Relaxed structures: Ga7P2As2Sb3

One point defect at a time was put into Ga7P2As2Sb3: Sb-on-P antisite (site 2 of 2); Ga-on-Sb antisite (site 2 of 3). The perfect cell has 28 atoms. Its lattice was held, and the atoms relaxed.

Ga7P2As2Sb3 (Cm), relaxed in r2SCAN:
{"group": "Cm", "cell": {"a": 29.445, "b": 4.109, "c": 5.767, "beta": 101.27}, "sites": [["As", "2a", 0.2805, 0.5, 0.0271], ["As", "2a", 0.35, 0, 0.6004], ["Ga", "2a", 0.001, 0, 0.0232], ["Ga", "2a", 0.0813, 0.5, 0.6055], ["Ga", "2a", 0.1524, 0, 0.1285], ["Ga", "2a", 0.2132, 0.5, 0.6915], ["Ga", "2a", 0.2814, 0, 0.2751], ["Ga", "2a", 0.3485, 0.5, 0.8389], ["Ga", "2a", 0.4219, 0, 0.4448], ["P", "2a", 0.1501, 0.5, 0.8976], ["P", "2a", 0.2154, 0, 0.4598], ["Sb", "2a", 0.0014, 0.5, 0.7529], ["Sb", "2a", 0.0793, 0, 0.3298], ["Sb", "2a", 0.423, 0.5, 0.1749]]}

Ga7P2As2Sb3 (started in Cm), relaxed in PBEsol (doubtful: it relaxed to a cell whose proportions differ from the given one's by over 8%):
28
Lattice="1.14 -4.0973 -5.6361 1.14 4.0973 -5.6361 13.5493 -2.0486 5.6673" pbc="T T T"
Sb 4.169 0 -9.417
Ga 3.888 -2.049 -7.871
As 5.665 -2.049 -6.186
P 9.467 -2.048 -5.453
Ga 15.768 -2.049 -5.476
Ga 5.437 0 -4.825
Sb 13.296 -2.048 -4.651
Ga 9.267 0 -4.134
Sb 3.029 0 -3.781
Ga 12.928 -4.097 -3.108
Ga 12.928 0 -3.108
As 7.066 -4.097 -2.992
As 7.066 0 -2.992
P 10.73 -4.097 -2.248
Ga 2.748 -2.049 -2.235
P 10.73 0.001 -2.248
Ga 6.756 -2.049 -1.611
Ga 6.756 2.048 -1.611
Sb 14.93 -4.097 -1.385
Sb 14.93 0 -1.385
Ga 10.403 -2.048 -0.983
Ga 10.403 2.049 -0.983
As 4.525 -2.049 -0.55
P 8.327 -2.048 0.184
Ga 14.628 -2.049 0.16
Ga 4.297 0 0.811
Sb 12.156 -2.048 0.985
Ga 8.127 0 1.502

A neutral Sb-on-P antisite (site 2 of 2) in Ga7P2As2Sb3 (Cm), 28-atom cell, relaxed in r2SCAN:
28
Lattice="1.1433 -4.1089 -5.6524 1.1433 4.1089 -5.6524 13.5815 -2.0545 5.6823" pbc="T T T"
Sb 4.157 -0.002 -9.452
Ga 3.984 -2.052 -7.909
Sb 1.531 -2.052 -7.028
As 5.706 -2.053 -6.201
P 9.434 -2.059 -5.475
Ga 15.818 -2.049 -5.523
Ga 5.436 0 -4.856
Sb 13.372 -2.051 -4.649
Ga 9.252 -0.001 -4.128
Sb 3.042 0.001 -3.791
Ga 13.236 -4.108 -3.128
Ga 12.959 -0.001 -3.114
As 6.993 -4.109 -3.028
As 7.051 0.001 -3.009
Ga 2.742 -2.057 -2.265
Sb 10.802 -4.109 -2.24
P 10.747 -0.001 -2.25
Ga 6.729 -2.065 -1.642
Ga 6.762 2.065 -1.639
Sb 14.963 -0.001 -1.388
Ga 10.392 -1.917 -0.874
Ga 10.402 1.916 -0.874
As 4.507 -2.055 -0.567
Ga 14.69 -2.058 0.14
P 8.272 -2.049 0.173
Ga 4.25 0 0.783
Sb 12.231 -2.058 1.004
Ga 7.989 0.001 1.417

A neutral Sb-on-P antisite (site 2 of 2) in Ga7P2As2Sb3 (Cm), 28-atom cell, relaxed in PBEsol (doubtful: it relaxed to a cell whose proportions differ from the given one's by over 8%):
28
Lattice="1.14 -4.0973 -5.6361 1.14 4.0973 -5.6361 13.5493 -2.0486 5.6673" pbc="T T T"
Sb 4.148 -0.001 -9.428
Ga 3.984 -2.048 -7.879
Sb 1.535 -2.047 -7.009
As 5.703 -2.048 -6.177
P 9.409 -2.052 -5.455
Ga 15.772 -2.046 -5.496
Ga 5.43 0.002 -4.84
Sb 13.33 -2.044 -4.639
Ga 9.233 0 -4.127
Sb 3.036 0 -3.785
Ga 13.205 -4.098 -3.11
Ga 12.918 0 -3.097
As 6.981 -4.097 -3.015
As 7.042 0.001 -2.997
Ga 2.735 -2.05 -2.251
Sb 10.772 -4.097 -2.232
P 10.715 -0.001 -2.246
Ga 6.717 -2.057 -1.639
Ga 6.754 2.058 -1.636
Sb 14.925 -0.002 -1.392
Ga 10.355 -1.908 -0.875
Ga 10.368 1.906 -0.876
As 4.5 -2.049 -0.564
Ga 14.647 -2.051 0.15
P 8.247 -2.044 0.176
Ga 4.246 -0.002 0.781
Sb 12.192 -2.053 0.996
Ga 7.97 0.001 1.405

A neutral Ga-on-Sb antisite (site 2 of 3) in Ga7P2As2Sb3 (Cm), 28-atom cell, relaxed in r2SCAN:
28
Lattice="1.1433 -4.1089 -5.6524 1.1433 4.1089 -5.6524 13.5815 -2.0545 5.6823" pbc="T T T"
Ga 2.326 0 -11.024
Ga 4.187 0.002 -9.505
Ga 3.913 -1.944 -7.95
As 5.647 -2.067 -6.218
P 9.485 -2.054 -5.475
Ga 5.444 -0.002 -4.875
Ga 5.3 -4.112 -4.759
Sb 13.371 -2.052 -4.69
Ga 9.271 -0.001 -4.139
Sb 3.034 0 -3.788
Ga 12.984 -4.1 -3.104
Ga 12.979 -0.006 -3.104
As 7.063 -4.11 -3.026
As 7.059 -0.001 -3.009
P 10.771 -4.105 -2.261
Ga 2.767 -2.166 -2.297
P 10.766 -0.002 -2.26
Ga 6.753 -2.062 -1.615
Ga 6.751 2.06 -1.617
Sb 14.995 -4.139 -1.376
Sb 14.992 0.032 -1.376
Ga 10.435 -2.055 -0.973
Ga 10.429 2.057 -0.976
As 4.506 -2.045 -0.566
Ga 14.681 -2.054 0.135
P 8.344 -2.055 0.179
Sb 12.207 -2.053 0.993
Ga 8.132 0 1.512

A neutral Ga-on-Sb antisite (site 2 of 3) in Ga7P2As2Sb3 (Cm), 28-atom cell, relaxed in PBEsol (doubtful: it relaxed to a cell whose proportions differ from the given one's by over 8%):
28
Lattice="1.14 -4.0973 -5.6361 1.14 4.0973 -5.6361 13.5493 -2.0486 5.6673" pbc="T T T"
Ga 2.318 0 -10.981
Ga 4.187 0.001 -9.478
Ga 3.901 -1.929 -7.928
As 5.634 -2.065 -6.198
P 9.461 -2.048 -5.455
Ga 5.432 -0.002 -4.858
Ga 5.296 -4.101 -4.747
Sb 13.332 -2.045 -4.683
Ga 9.251 -0.001 -4.131
Sb 3.027 0 -3.772
Ga 12.948 -4.087 -3.09
Ga 12.942 -0.007 -3.09
As 7.052 -4.098 -3.015
As 7.046 -0.002 -2.995
P 10.74 -4.093 -2.253
Ga 2.759 -2.17 -2.29
P 10.734 -0.002 -2.252
Ga 6.74 -2.058 -1.608
Ga 6.737 2.054 -1.61
Sb 14.956 -4.135 -1.375
Sb 14.952 0.041 -1.375
Ga 10.405 -2.049 -0.974
Ga 10.397 2.051 -0.98
As 4.496 -2.035 -0.562
Ga 14.647 -2.048 0.134
P 8.325 -2.049 0.184
Sb 12.176 -2.047 0.985
Ga 8.118 0 1.503
